Relaxed structures: LaCuAlSi2

Films of LaCuAlSi2 with (100) faces were cut to different thicknesses. Each has the bulk's composition, and bare surfaces. The in-plane lattice was held at the bulk's, and all atoms relaxed.

LaCuAlSi2 (I-4m2), relaxed in PBEsol:
{"group": "I-4m2", "cell": {"a": 4.073, "c": 10.652}, "sites": [["Al", "2d", 0, 0.5, 0.75], ["Cu", "2c", 0, 0.5, 0.25], ["La", "2a", 0, 0, 0], ["Si", "4e", 0, 0, 0.3851]]}

LaCuAlSi2 (I-4m2), relaxed in r2SCAN+SOC:
{"group": "I-4m2", "cell": {"a": 4.122, "c": 10.673}, "sites": [["Al", "2d", 0, 0.5, 0.75], ["Cu", "2c", 0, 0.5, 0.25], ["La", "2a", 0, 0, 0], ["Si", "4e", 0, 0, 0.3837]]}

The (100) surface of LaCuAlSi2 (I-4m2), 4.1 Å film, relaxed in r2SCAN:
10
Lattice="4.1222 0 0 0 10.6761 0 0 0 15.0365" pbc="T T F"
Al 0 8.078 6.234
La 2.061 5.238 6.429
Si 2.061 1.325 6.622
Si 2.061 9.569 6.598
Cu 0 2.481 6.825
Cu 2.061 7.819 8.211
Si 0 4.231 8.438
Si 0 6.663 8.414
La 0 10.576 8.608
Al 2.061 2.74 8.802

The (100) surface of LaCuAlSi2 (I-4m2), 4.1 Å film, relaxed in PBEsol:
10
Lattice="4.073 0 0 0 10.6516 0 0 0 15.0365" pbc="T T F"
Al 0 8.034 6.188
La 2.037 5.194 6.471
Si 2.037 9.556 6.547
Si 2.037 1.338 6.644
Cu 0 2.506 6.861
Cu 2.037 7.832 8.175
Si 0 6.664 8.392
Si 0 4.231 8.49
La 0 10.52 8.565
Al 2.037 2.708 8.848

The (100) surface of LaCuAlSi2 (I-4m2), 4.1 Å film, relaxed in r2SCAN+SOC:
10
Lattice="4.1223 0 0 0 10.6732 0 0 0 15.0365" pbc="T T F"
Al 0 8.075 6.234
La 2.061 5.238 6.429
Si 2.061 1.325 6.62
Si 2.061 9.566 6.598
Cu 0 2.48 6.824
Cu 2.061 7.817 8.212
Si 0 4.229 8.439
Si 0 6.661 8.416
La 0 10.574 8.607
Al 2.061 2.738 8.802

The (100) surface of LaCuAlSi2 (I-4m2), 6.1 Å film, relaxed in r2SCAN:
15
Lattice="4.1222 0 0 0 10.6761 0 0 0 17.0729" pbc="T T F"
Al 0 8.052 6.213
Si 2.061 1.275 6.38
Si 2.061 9.449 6.472
La 2.061 5.46 6.552
Cu 0 2.43 6.866
Al 2.061 2.588 8.536
Si 0 4.215 8.536
Si 0 6.673 8.536
Cu 2.061 8.053 8.536
La 0 10.548 8.536
Cu 0 2.43 10.207
La 2.061 5.46 10.521
Si 2.061 9.449 10.601
Si 2.061 1.275 10.693
Al 0 8.052 10.86

The (100) surface of LaCuAlSi2 (I-4m2), 6.1 Å film, relaxed in PBEsol:
15
Lattice="4.073 0 0 0 10.6516 0 0 0 17.0729" pbc="T T F"
Al 0 8.011 6.242
Si 2.037 1.27 6.389
Si 2.037 9.437 6.508
La 2.037 5.43 6.576
Cu 0 2.445 6.863
Al 2.037 2.587 8.536
Si 0 4.221 8.536
Si 0 6.652 8.536
Cu 2.037 8.032 8.536
La 0 10.536 8.536
Cu 0 2.445 10.21
La 2.037 5.43 10.497
Si 2.037 9.437 10.565
Si 2.037 1.27 10.684
Al 0 8.011 10.831

The (100) surface of LaCuAlSi2 (I-4m2), 6.1 Å film, relaxed in r2SCAN+SOC:
15
Lattice="4.1223 0 0 0 10.6732 0 0 0 17.0729" pbc="T T F"
Al 0 8.049 6.213
Si 2.061 1.274 6.378
Si 2.061 9.447 6.472
La 2.061 5.457 6.553
Cu 0 2.43 6.865
Al 2.061 2.584 8.536
Si 0 4.212 8.536
Si 0 6.676 8.536
Cu 2.061 8.052 8.536
La 0 10.545 8.536
Cu 0 2.43 10.207
La 2.061 5.457 10.52
Si 2.061 9.447 10.601
Si 2.061 1.274 10.695
Al 0 8.049 10.86

The (100) surface of LaCuAlSi2 (I-4m2), 8.1 Å film, relaxed in r2SCAN:
20
Lattice="4.1222 0 0 0 10.6761 0 0 0 19.1094" pbc="T T F"
Al 0 8.092 6.174
Si 2.061 1.253 6.343
La 2.061 5.534 6.476
Si 2.061 9.419 6.563
Cu 0 2.384 6.777
Si 0 4.15 8.383
Al 2.061 2.593 8.466
Si 0 6.645 8.462
La 0 10.605 8.583
Cu 2.061 8.043 8.682
Cu 0 2.705 10.427
La 2.061 5.267 10.527
Si 2.061 1.307 10.647
Al 0 7.932 10.643
Si 2.061 9.488 10.727
Cu 2.061 7.722 12.332
Si 0 4.081 12.547
La 0 0.195 12.633
Si 0 6.591 12.767
Al 2.061 2.753 12.935

The (100) surface of LaCuAlSi2 (I-4m2), 8.1 Å film, relaxed in PBEsol:
20
Lattice="4.073 0 0 0 10.6516 0 0 0 19.1094" pbc="T T F"
Al 0 8.048 6.221
Si 2.037 1.262 6.363
La 2.037 5.467 6.521
Si 2.037 9.412 6.596
Cu 0 2.415 6.8
Si 0 4.156 8.423
Al 2.037 2.592 8.491
Si 0 6.616 8.463
La 0 10.594 8.587
Cu 2.037 8.023 8.668
Cu 0 2.697 10.441
La 2.037 5.268 10.522
Si 2.037 1.29 10.646
Al 0 7.918 10.619
Si 2.037 9.481 10.686
Cu 2.037 7.74 12.31
Si 0 4.086 12.514
La 0 0.141 12.589
Si 0 6.588 12.747
Al 2.037 2.722 12.889

The (100) surface of LaCuAlSi2 (I-4m2), 8.1 Å film, relaxed in r2SCAN+SOC:
20
Lattice="4.1223 0 0 0 10.6732 0 0 0 19.1094" pbc="T T F"
Al 0 8.089 6.174
Si 2.061 1.252 6.343
La 2.061 5.532 6.477
Si 2.061 9.417 6.563
Cu 0 2.384 6.776
Si 0 4.149 8.382
Al 2.061 2.593 8.466
Si 0 6.643 8.462
La 0 10.602 8.583
Cu 2.061 8.042 8.683
Cu 0 2.705 10.426
La 2.061 5.265 10.526
Si 2.061 1.307 10.647
Al 0 7.929 10.643
Si 2.061 9.486 10.727
Cu 2.061 7.72 12.333
Si 0 4.08 12.547
La 0 0.195 12.632
Si 0 6.589 12.767
Al 2.061 2.752 12.935
